In2GaSb3 (C2/m)

In2GaSb3 was built from In2GaSb3 (Immm; itself made from InSb by substitution) by rearranging the Ga and In atoms into a pattern of space group C2/m.

Method
Our DFT code relaxed the cell in r2SCAN, with our DFT code's soft PAW datasets, plane waves to 500 eV, Gaussian smearing of 0.1 eV. A copy was also relaxed with PBEsol (our DFT code) and the machine-learned potential PET-MAD-S 1.6.

Computing times, on virtual CPUs of a shared AMD EPYC server
Method | k-points | One run
r2SCAN (our DFT code) | 7×7×7 | 2.7 min on 2 CPUs
r2SCAN (VASP) | 7×7×7 | not given
PBEsol (our DFT code) | 7×7×7 | 87 s on 2 CPUs
HSE06 (our DFT code) | 7×7×7 | 85 s on 16 CPUs
HSE12s (our DFT code) | 7×7×7 | 86 s on 16 CPUs
PET-MAD-S 1.6 | n/a | under 1 s on 1 CPU
One run is the wall time to compute the 12-atom cell from scratch, at fixed geometry with those k-points, plus any analysis of its bands, orbitals and charges, which differs between methods.

A machine-learned potential finds that this structure, once disturbed, distorts and gains at least 21 meV per atom. The density of states is a broadened average over interpolated bands, and can be 20% or more from the value at the Fermi level itself. The k-mesh alone changes the proportions of a cell here by 3.1%, so axial ratios and single lattice constants are uncertain by about that much. The k-mesh alone can make changes of about 3% in the density of states, so its trend here is hardly resolved.

Structure
data_In2GaSb3
_symmetry_space_group_name_H-M 'C2/m'
_symmetry_Int_Tables_number 12
_cell_length_a 7.251
_cell_length_b 12.572
_cell_length_c 7.421
_cell_angle_alpha 90
_cell_angle_beta 108.91
_cell_angle_gamma 90
loop_
_atom_site_label
_atom_site_fract_x
_atom_site_fract_y
_atom_site_fract_z
Ga1 0 0.3316 0.5
In1 0 0.162 0
In2 0 0 0.5
In3 0 0.5 0
Sb1 0.2478 0.3274 0.264
Sb2 0.2674 0 0.2647

Stability
At 0 K, PET-MAD-S 1.6 finds no imaginary vibration at the zone centre.

Properties
Formation energy (eV/atom): r2SCAN gives 0.000, PBEsol gives 0.020, PET-MAD-S 1.6 gives 0.002
Volume per atom (Å³): r2SCAN gives 26.67, PBEsol gives 25.98, PET-MAD-S 1.6 gives 26.54
Bulk modulus (GPa): PET-MAD-S 1.6 gives 52
Density of states within 0.4 eV of E_F (states/eV per atom): r2SCAN gives 0.55, PBEsol gives 0.56

It has no band gap in r2SCAN. It has none in HSE06 or HSE12s either.